Relaxed structures: PbO2

In PbO2, every O atom was replaced by S or Se. Each began in the structure of PbO2, and the atoms and the lattice relaxed within its symmetry.

PbO2 (Pbcn), relaxed in r2SCAN (VASP):
{"group": "Pbcn", "cell": {"a": 5.057, "b": 5.957, "c": 5.489}, "sites": [["O", "8d", 0.2326, 0.0953, 0.0721], ["Pb", "4c", 0, 0.1795, 0.75]]}

PbO2 (Pbcn), relaxed in SCAN+rVV10 (VASP):
{"group": "Pbcn", "cell": {"a": 5.038, "b": 5.915, "c": 5.472}, "sites": [["O", "8d", 0.2339, 0.0926, 0.0704], ["Pb", "4c", 0, 0.182, 0.75]]}

PbO2 (Pbcn), relaxed in LDA (SIESTA) (doubtful: it relaxed to a cell whose proportions differ from the given one's by over 8%):
{"group": "Pbcn", "cell": {"a": 5.258, "b": 5.592, "c": 5.335}, "sites": [["O", "8d", 0.2456, 0.0555, 0.0324], ["Pb", "4c", 0, 0.2247, 0.75]]}

PbS2 (I4/mcm), relaxed in SCAN+rVV10 (VASP):
{"group": "I4/mcm", "cell": {"a": 6.117, "c": 7.497}, "sites": [["Pb", "4a", 0, 0, 0.25], ["S", "8h", 0.1195, 0.3805, 0.5]]}

PbS2 (I4/mcm), relaxed in LDA (SIESTA):
{"group": "I4/mcm", "cell": {"a": 6.034, "c": 7.457}, "sites": [["Pb", "4a", 0, 0, 0.25], ["S", "8h", 0.1232, 0.3768, 0.5]]}

PbSe2 (Pbcn), unstable to distortion according to a learned potential, relaxed in r2SCAN (VASP):
{"group": "Pbcn", "cell": {"a": 5.397, "b": 8.446, "c": 8.26}, "sites": [["Pb", "4c", 0, 0.192, 0.75], ["Se", "8d", 0.2078, 0.4609, 0.5286]]}

PbSe2 (Pbcn), unstable to distortion according to a learned potential, relaxed in PBEsol (Quantum ESPRESSO):
{"group": "Pbcn", "cell": {"a": 5.267, "b": 8.334, "c": 8.154}, "sites": [["Pb", "4c", 0, 0.1995, 0.75], ["Se", "8d", 0.2178, 0.4642, 0.5279]]}

PbSe2 (Pbcn), unstable to distortion according to a learned potential, relaxed in SCAN+rVV10 (VASP):
{"group": "Pbcn", "cell": {"a": 5.34, "b": 8.384, "c": 8.2}, "sites": [["Pb", "4c", 0, 0.1943, 0.75], ["Se", "8d", 0.2116, 0.4624, 0.528]]}

PbSe2 (Pbcn), unstable to distortion according to a learned potential, relaxed in LDA (SIESTA):
{"group": "Pbcn", "cell": {"a": 5.323, "b": 8.286, "c": 8.109}, "sites": [["Pb", "4c", 0, 0.2006, 0.75], ["Se", "8d", 0.2225, 0.4629, 0.5289]]}
